Relaxed structures: In3GaP3Sb

In In3GaP3Sb, a fraction x of the In atoms was replaced by Al. Every composition used one cell of 8 atoms with 3 of these sites, and the atoms and the lattice relaxed.

In3GaP3Sb (Amm2), relaxed in HSE06 (our DFT code):
{"group": "Amm2", "cell": {"a": 4.219, "b": 8.397, "c": 11.932}, "sites": [["Ga", "2b", 0.5, 0, 0.013], ["In", "2b", 0.5, 0, 0.499], ["In", "4d", 0, 0.2374, 0.2436], ["P", "2a", 0, 0, 0.3759], ["P", "4e", 0.5, 0.2403, 0.1205], ["Sb", "2a", 0, 0, 0.884]]}

In3GaP3Sb (Amm2), relaxed in vdW-DF3-opt1 (Quantum ESPRESSO):
{"group": "Amm2", "cell": {"a": 4.214, "b": 8.389, "c": 11.915}, "sites": [["Ga", "2b", 0.5, 0, 0.0129], ["In", "2b", 0.5, 0, 0.4993], ["In", "4d", 0, 0.2374, 0.2436], ["P", "2a", 0, 0, 0.3761], ["P", "4e", 0.5, 0.2399, 0.1203], ["Sb", "2a", 0, 0, 0.884]]}

In3GaP3Sb (Amm2), relaxed in r2SCAN+rVV10+SOC (our DFT code):
{"group": "Amm2", "cell": {"a": 4.204, "b": 8.365, "c": 11.889}, "sites": [["Ga", "2b", 0.5, 0, 0.0129], ["In", "2b", 0.5, 0, 0.4993], ["In", "4d", 0, 0.2373, 0.2435], ["P", "2a", 0, 0, 0.3762], ["P", "4e", 0.5, 0.2398, 0.1202], ["Sb", "2a", 0, 0, 0.8841]]}

AlIn2GaP3Sb (Pm), relaxed in PBEsol (our DFT code):
{"group": "Pm", "cell": {"a": 7.13, "b": 4.126, "c": 7.15, "beta": 109.48}, "sites": [["Al", "1a", 0.0085, 0, 0.5232], ["Ga", "1b", 0.011, 0.5, 0.9846], ["In", "1a", 0.4824, 0, 0.993], ["In", "1b", 0.4987, 0.5, 0.4996], ["P", "1a", 0.3604, 0, 0.6192], ["P", "1b", 0.3598, 0.5, 0.1194], ["P", "1b", 0.8896, 0.5, 0.6296], ["Sb", "1a", 0.8897, 0, 0.1313]]}

AlIn2GaP3Sb (Pm), relaxed in r2SCAN (our DFT code):
{"group": "Pm", "cell": {"a": 7.162, "b": 4.14, "c": 7.178, "beta": 109.47}, "sites": [["Al", "1a", 0.0089, 0, 0.5226], ["Ga", "1b", 0.0112, 0.5, 0.985], ["In", "1a", 0.482, 0, 0.993], ["In", "1b", 0.499, 0.5, 0.5], ["P", "1a", 0.3597, 0, 0.6192], ["P", "1b", 0.3594, 0.5, 0.1195], ["P", "1b", 0.8906, 0.5, 0.6299], ["Sb", "1a", 0.8891, 0, 0.1308]]}

AlIn2GaP3Sb (Pm), relaxed in LDA (VASP):
{"group": "Pm", "cell": {"a": 7.078, "b": 4.097, "c": 7.099, "beta": 109.49}, "sites": [["Al", "1a", 0.0082, 0, 0.5234], ["Ga", "1b", 0.0111, 0.5, 0.9849], ["In", "1a", 0.4824, 0, 0.9929], ["In", "1b", 0.4989, 0.5, 0.4996], ["P", "1a", 0.3608, 0, 0.6191], ["P", "1b", 0.3599, 0.5, 0.1193], ["P", "1b", 0.8893, 0.5, 0.6302], ["Sb", "1a", 0.8895, 0, 0.1308]]}

AlIn2GaP3Sb (Pm), relaxed in vdW-DF3-opt1 (Quantum ESPRESSO):
{"group": "Pm", "cell": {"a": 7.148, "b": 4.134, "c": 7.167, "beta": 109.46}, "sites": [["Al", "1a", 0.0084, 0, 0.5227], ["Ga", "1b", 0.0107, 0.5, 0.9849], ["In", "1a", 0.4826, 0, 0.9931], ["In", "1b", 0.4991, 0.5, 0.4998], ["P", "1a", 0.3598, 0, 0.6192], ["P", "1b", 0.3597, 0.5, 0.1195], ["P", "1b", 0.8902, 0.5, 0.6294], ["Sb", "1a", 0.8895, 0, 0.1315]]}

AlIn2GaP3Sb (Pm), relaxed in r2SCAN+rVV10+SOC (our DFT code):
{"group": "Pm", "cell": {"a": 7.136, "b": 4.125, "c": 7.153, "beta": 109.47}, "sites": [["Al", "1a", 0.0087, 0, 0.5227], ["Ga", "1b", 0.0111, 0.5, 0.985], ["In", "1a", 0.4821, 0, 0.9929], ["In", "1b", 0.4993, 0.5, 0.5], ["P", "1a", 0.3599, 0, 0.6191], ["P", "1b", 0.3595, 0.5, 0.1197], ["P", "1b", 0.8904, 0.5, 0.6298], ["Sb", "1a", 0.8891, 0, 0.1309]]}

Al2InGaP3Sb (Amm2), relaxed in PBEsol (our DFT code):
{"group": "Amm2", "cell": {"a": 4.05, "b": 8.124, "c": 11.433}, "sites": [["Al", "4d", 0, 0.2343, 0.2432], ["Ga", "2b", 0.5, 0, 0.0134], ["In", "2b", 0.5, 0, 0.5004], ["P", "2a", 0, 0, 0.3656], ["P", "4e", 0.5, 0.24, 0.1302], ["Sb", "2a", 0, 0, 0.8738]]}

Al2InGaP3Sb (Amm2), relaxed in r2SCAN (our DFT code):
{"group": "Amm2", "cell": {"a": 4.06, "b": 8.148, "c": 11.479}, "sites": [["Al", "4d", 0, 0.2344, 0.2433], ["Ga", "2b", 0.5, 0, 0.0134], ["In", "2b", 0.5, 0, 0.5002], ["P", "2a", 0, 0, 0.3649], ["P", "4e", 0.5, 0.2397, 0.1304], ["Sb", "2a", 0, 0, 0.874]]}

Al2InGaP3Sb (Amm2), relaxed in vdW-DF3-opt1 (Quantum ESPRESSO):
{"group": "Amm2", "cell": {"a": 4.056, "b": 8.141, "c": 11.459}, "sites": [["Al", "4d", 0, 0.2346, 0.2434], ["Ga", "2b", 0.5, 0, 0.0132], ["In", "2b", 0.5, 0, 0.5004], ["P", "2a", 0, 0, 0.365], ["P", "4e", 0.5, 0.2399, 0.1305], ["Sb", "2a", 0, 0, 0.8737]]}

Al2InGaP3Sb (Amm2), relaxed in r2SCAN+rVV10+SOC (our DFT code):
{"group": "Amm2", "cell": {"a": 4.048, "b": 8.125, "c": 11.443}, "sites": [["Al", "4d", 0, 0.2344, 0.2433], ["Ga", "2b", 0.5, 0, 0.0134], ["In", "2b", 0.5, 0, 0.5003], ["P", "2a", 0, 0, 0.3651], ["P", "4e", 0.5, 0.2398, 0.1304], ["Sb", "2a", 0, 0, 0.8739]]}

Al3GaP3Sb (Amm2), relaxed in PBEsol (our DFT code):
{"group": "Amm2", "cell": {"a": 3.982, "b": 7.972, "c": 11.25}, "sites": [["Al", "2b", 0.5, 0, 0.4994], ["Al", "4d", 0, 0.2336, 0.2431], ["Ga", "2b", 0.5, 0, 0.014], ["P", "2a", 0, 0, 0.3759], ["P", "4e", 0.5, 0.2497, 0.6254], ["Sb", "2a", 0, 0, 0.8736]]}

Al3GaP3Sb (Amm2), relaxed in vdW-DF3-opt1 (Quantum ESPRESSO):
{"group": "Amm2", "cell": {"a": 3.986, "b": 7.986, "c": 11.267}, "sites": [["Al", "2b", 0.5, 0, 0.4992], ["Al", "4d", 0, 0.2341, 0.2432], ["Ga", "2b", 0.5, 0, 0.014], ["P", "2a", 0, 0, 0.3756], ["P", "4e", 0.5, 0.2494, 0.6256], ["Sb", "2a", 0, 0, 0.8736]]}

Al3GaP3Sb (Amm2), relaxed in r2SCAN+rVV10+SOC (our DFT code):
{"group": "Amm2", "cell": {"a": 3.979, "b": 7.972, "c": 11.252}, "sites": [["Al", "2b", 0.5, 0, 0.4992], ["Al", "4d", 0, 0.234, 0.2432], ["Ga", "2b", 0.5, 0, 0.014], ["P", "2a", 0, 0, 0.3756], ["P", "4e", 0.5, 0.2496, 0.6255], ["Sb", "2a", 0, 0, 0.8738]]}
